Crystal record: Sn5S2SeTe2 (I4mm)

This crystal was derived from Pb5S2SeTe2 (I4mm; itself made from PbS by substitution) by replacing Pb by Sn.

Method
Structure relaxed by PBE in the program VASP. Relaxed separately: the machine-learned potential MACE-MPA-0.

Computing times, on virtual CPUs of a shared server
Method | k-points | One run
PBE (VASP) | 7×7×7 | 4.1 min on 2 CPUs
MS2 (VASP) | 7×7×7 | 20 min on 6 CPUs
MACE-MPA-0 | n/a | under 1 s on 1 CPU
One run is the wall time to compute the 10-atom cell from scratch, at fixed geometry with those k-points, plus any analysis of its bands, orbitals and charges, which differs between methods.

A machine-learned potential finds that this structure, once disturbed, distorts and gains at least 22 meV per atom. Spin-orbit coupling is left out of the properties listed below, though the crystal holds Te. The formation energy's elemental references include the S8 molecule.

Structure
The crystal is tetragonal (I4mm). Its primitive cell in POSCAR format:
Sn5S2SeTe2
1.0
0 -4.3375 0
-4.3375 0 0
2.1688 -2.1688 -15.7597
S Se Te Sn
2 1 2 5
Direct
0.9006 0.0994 0.1988
0.1065 0.8935 0.787
0.3064 0.6936 0.3872
0.706 0.294 0.588
0.5044 0.4956 0.9912
0.9863 0.0137 0.0274
0.3946 0.6054 0.2108
0.8036 0.1964 0.3929
0.1905 0.8095 0.619
0.6012 0.3988 0.7977

Properties
Method | Band gap (eV) | Formation energy (eV/atom) | Volume per atom (Å³)
PBE | 0.23 | −0.317 | 29.65
MACE-MPA-0 | n/a | −0.343 | 29.41

Stability
At 0 K, MACE-MPA-0 finds it unstable, with imaginary vibration at the zone centre (down to 104i cm⁻¹).